Relaxed structures: ScPt2Si

Films of ScPt2Si with (010) faces were cut to different thicknesses. Each has the bulk's composition, and bare surfaces. The in-plane lattice was held at the bulk's, and all atoms relaxed.

The (010) surface of ScPt2Si (Cmcm), 4.9 Å film, relaxed in r2SCAN (VASP):
8
Lattice="6.9775 0 0 0 3.7019 0 0 0 16.8956" pbc="T T F"
Sc 1.744 0 6.884
Pt 3.762 1.851 7.458
Pt 6.704 1.851 7.458
Si 5.233 0 7.605
Si 1.744 1.851 9.29
Pt 0.274 0 9.438
Pt 3.215 0 9.438
Sc 5.233 1.851 10.011

The (010) surface of ScPt2Si (Cmcm), 4.9 Å film, relaxed in PBEsol (VASP):
8
Lattice="6.9564 0 0 0 3.6862 0 0 0 16.8956" pbc="T T F"
Sc 1.739 0 6.904
Pt 3.742 1.843 7.466
Pt 6.692 1.843 7.466
Si 5.217 0 7.603
Si 1.739 1.843 9.293
Pt 0.264 0 9.429
Pt 3.214 0 9.429
Sc 5.217 1.843 9.992

The (010) surface of ScPt2Si (Cmcm), 9.8 Å film, relaxed in r2SCAN (VASP):
16
Lattice="6.9775 0 0 0 3.7019 0 0 0 21.7717" pbc="T T F"
Sc 1.744 0 6.696
Pt 3.787 1.851 7.446
Pt 6.679 1.851 7.446
Si 5.233 0 7.845
Si 1.744 1.851 8.733
Pt 0.335 0 9.554
Pt 3.154 0 9.554
Sc 5.233 1.851 10.265
Sc 1.744 1.851 11.507
Pt 3.823 0 12.218
Pt 6.643 0 12.218
Si 5.233 1.851 13.039
Si 1.744 0 13.926
Pt 0.298 1.851 14.325
Pt 3.19 1.851 14.325
Sc 5.233 0 15.076

The (010) surface of ScPt2Si (Cmcm), 9.8 Å film, relaxed in PBEsol (VASP):
16
Lattice="6.9564 0 0 0 3.6862 0 0 0 21.7717" pbc="T T F"
Sc 1.739 0 6.732
Pt 3.776 1.843 7.475
Pt 6.659 1.843 7.475
Si 5.217 0 7.9
Si 1.739 1.843 8.755
Pt 0.333 0 9.566
Pt 3.145 0 9.566
Sc 5.217 1.843 10.27
Sc 1.739 1.843 11.502
Pt 3.811 0 12.206
Pt 6.623 0 12.206
Si 5.217 1.843 13.017
Si 1.739 0 13.872
Pt 0.298 1.843 14.297
Pt 3.18 1.843 14.297
Sc 5.217 0 15.039

The (010) surface of ScPt2Si (Cmcm), 14.6 Å film, relaxed in r2SCAN (VASP):
24
Lattice="6.9775 0 0 0 3.7019 0 0 0 26.6479" pbc="T T F"
Sc 1.744 0 6.644
Pt 3.792 1.851 7.41
Pt 6.674 1.851 7.41
Si 5.233 0 7.859
Si 1.744 1.851 8.667
Pt 0.331 0 9.528
Pt 3.158 0 9.528
Sc 5.233 1.851 10.291
Sc 1.744 1.851 11.397
Pt 3.823 0 12.231
Pt 6.644 0 12.231
Si 5.233 1.851 13.105
Si 1.744 0 13.543
Pt 0.334 1.851 14.417
Pt 3.155 1.851 14.417
Sc 5.233 0 15.251
Sc 1.744 0 16.357
Pt 3.819 1.851 17.12
Pt 6.647 1.851 17.12
Si 5.233 0 17.981
Si 1.744 1.851 18.789
Pt 0.304 0 19.238
Pt 3.185 0 19.238
Sc 5.233 1.851 20.004

The (010) surface of ScPt2Si (Cmcm), 14.6 Å film, relaxed in PBEsol (VASP):
24
Lattice="6.9564 0 0 0 3.6862 0 0 0 26.6479" pbc="T T F"
Sc 1.739 0 6.717
Pt 3.781 1.843 7.47
Pt 6.653 1.843 7.47
Si 5.217 0 7.935
Si 1.739 1.843 8.724
Pt 0.329 0 9.57
Pt 3.149 0 9.57
Sc 5.217 1.843 10.317
Sc 1.739 1.843 11.43
Pt 3.813 0 12.24
Pt 6.621 0 12.24
Si 5.217 1.843 13.103
Si 1.739 0 13.545
Pt 0.335 1.843 14.408
Pt 3.143 1.843 14.408
Sc 5.217 0 15.217
Sc 1.739 0 16.331
Pt 3.807 1.843 17.078
Pt 6.627 1.843 17.078
Si 5.217 0 17.924
Si 1.739 1.843 18.713
Pt 0.303 0 19.177
Pt 3.175 0 19.177
Sc 5.217 1.843 19.931
